Trigonal In3B4P4As3 from first principles

This crystal was derived from In3Ga4P4As3 (R3m; itself made from GaP by substitution) by replacing Ga by B.

r2SCAN: meta-GGA DFT (our DFT code), gave the structure
PBEsol: plane-wave DFT (our DFT code), relaxed for itself
PET-OMat-S: machine-learned potential, relaxed for itself

Computing times, on virtual CPUs of a shared AMD EPYC server
Method | k-points | One run
r2SCAN (our DFT code) | 9×9×9 | 2.6 min on 2 CPUs
r2SCAN (VASP) | 9×9×9 | not given
PBEsol (our DFT code) | 9×9×9 | 3.4 min on 1 CPU
r2SCAN+SOC (our DFT code) | 9×9×9 | 5.8 min on 4 CPUs
HSE06 (our DFT code) | 5×5×5 | 2.8 min on 6 CPUs
PET-OMat-S | n/a | under 1 s on 1 CPU
One run is the wall time to compute the 14-atom cell from scratch, at fixed geometry with those k-points, plus any analysis of its bands, orbitals and charges, which differs between methods.

An atom moved by 1.3 Å as the cell relaxed, so its bonds may not be those that it was built with. The cell's proportions changed by 33% as it relaxed. A machine-learned potential finds that this structure, once disturbed, distorts and gains at least 76 meV per atom. The formation energy's elemental references include orthorhombic P. The density of states is a broadened average over interpolated bands, and can be 20% or more from the value at the Fermi level itself.

Property | r2SCAN | PBEsol | PET-OMat-S
Formation energy (eV/atom) | 0.069 | 0.109 | 0.114
Volume per atom (Å³) | 18.00 | 17.10 | 17.91
Density of states within 0.4 eV of E_F (states/eV per atom) | 0.17 | 0.31 | n/a

It has no band gap in r2SCAN, and the states at the Fermi level are mainly P p and In p.

At 0 K, PET-OMat-S finds it unstable, with imaginary vibration in a supercell of 56 atoms (down to 124i cm⁻¹). In r2SCAN it is unstable against its elements.

The crystal is trigonal (R3m). Its primitive cell in extended XYZ format, in Å:
14
Lattice="1.7137 2.9682 0 -1.7137 2.9682 0 0 -1.9788 24.7781" pbc="T T T"
P 0 0 18.932
P 0 1.979 16.355
P 0 1.979 3.565
P 0 1.979 24.272
B 0 3.958 23.668
B 0 0 20.888
B 0 1.979 18.306
B 0 0 11.601
As 0 3.958 21.581
As 0 3.958 12.283
As 0 0 9.558
In 0 3.958 14.92
In 0 1.979 6.432
In 0 3.958 2.059